Ba2Cu2BiAs (P-3m1)

This crystal was derived from BaCuBi (P63/mmc) by making a 2 + 2 superlattice of Bi and As (0001) planes.

r2SCAN: meta-GGA DFT (VASP), gave the structure
HSE06: hybrid DFT (VASP), at the r2SCAN geometry
PBEsol: plane-wave DFT (GPAW), relaxed for itself
PET-MAD-S 1.6: machine-learned potential, relaxed for itself

Computing times, on virtual CPUs of a shared Intel Xeon server
Method | k-points | One run
r2SCAN (VASP) | 8×8×2 | not given
r2SCAN (GPAW) | 8×8×2 | 13 min on 8 CPUs
PBEsol (GPAW) | 8×8×2 | 2.4 min on 6 CPUs
HSE06 (VASP) | 8×8×2 | not given
PET-MAD-S 1.6 | n/a | under 1 s on 1 CPU
One run is the wall time to compute the 12-atom cell from scratch, at fixed geometry with those k-points, plus any analysis of its bands, orbitals and charges, which differs between methods. HSE06 (VASP) takes its exact exchange from every second k-point along each axis.

HSE06 tends to make a metal's bands too wide and its moments too large, so a GGA is often nearer to measurement. The density of states is a broadened average over interpolated bands, and can be 20% or more from the value at the Fermi level itself.

data_Ba2Cu2BiAs
_symmetry_space_group_name_H-M 'P-3m1'
_symmetry_Int_Tables_number 164
_cell_length_a 4.543
_cell_length_b 4.543
_cell_length_c 18.838
_cell_angle_alpha 90
_cell_angle_beta 90
_cell_angle_gamma 120
loop_
_atom_site_label
_atom_site_fract_x
_atom_site_fract_y
_atom_site_fract_z
Cu1 0.3333 0.6667 0.1306
Cu2 0.6667 0.3333 0.3809
Ba1 0 0 0
Ba2 0 0 0.5
Ba3 0 0 0.2627
As1 0.3333 0.6667 0.381
Bi1 0.6667 0.3333 0.1311

At 0 K, PET-MAD-S 1.6 finds no imaginary vibration in a supercell of 48 atoms.

Formation energy (eV/atom): r2SCAN gives −0.764, PBEsol gives −0.626, PET-MAD-S 1.6 gives −0.784
Volume per atom (Å³): r2SCAN gives 28.06, PBEsol gives 27.23, PET-MAD-S 1.6 gives 28.00
Bulk modulus (GPa): PET-MAD-S 1.6 gives 50
Density of states within 0.4 eV of E_F (states/eV per atom): r2SCAN gives 0.22, HSE06 gives 0.14, PBEsol gives 0.28

It has no band gap in r2SCAN, and the states at the Fermi level are mainly Ba d, Cu p and Cu d. It has none in HSE06 either.